Relaxed structures: Ti2Mo2CN

In Ti2Mo2CN, every Ti atom was replaced by Zr or Ta. Each began in the structure of Ti2Mo2CN, and the atoms and the lattice relaxed within its symmetry.

Zr2Mo2CN (I-4m2), relaxed in r2SCAN (our DFT code):
{"group": "I-4m2", "cell": {"a": 4.5, "c": 8.541}, "sites": [["C", "2c", 0, 0.5, 0.25], ["Mo", "4f", 0, 0.5, 0.0131], ["N", "2a", 0, 0, 0], ["Zr", "4e", 0, 0, 0.2519]]}

Ta2Mo2CN (I-4m2), relaxed in PBE (VASP):
{"group": "I-4m2", "cell": {"a": 4.375, "c": 8.097}, "sites": [["C", "2c", 0, 0.5, 0.25], ["Mo", "4f", 0, 0.5, 0.5109], ["N", "2a", 0, 0, 0], ["Ta", "4e", 0, 0, 0.2603]]}

Zr2Mo2CN (I-4m2), held on the lattice of Ti2Mo2CN, relaxed in PBEsol (our DFT code):
{"group": "I-4m2", "cell": {"a": 4.198, "c": 8.425}, "sites": [["C", "2c", 0, 0.5, 0.25], ["Mo", "4f", 0, 0.5, 0.0092], ["N", "2a", 0, 0, 0], ["Zr", "4e", 0, 0, 0.2553]]}

Zr2Mo2CN (I-4m2), held on the lattice of Ti2Mo2CN, relaxed in r2SCAN (our DFT code):
{"group": "I-4m2", "cell": {"a": 4.234, "c": 8.465}, "sites": [["C", "2c", 0, 0.5, 0.25], ["Mo", "4f", 0, 0.5, 0.0095], ["N", "2a", 0, 0, 0], ["Zr", "4e", 0, 0, 0.2556]]}
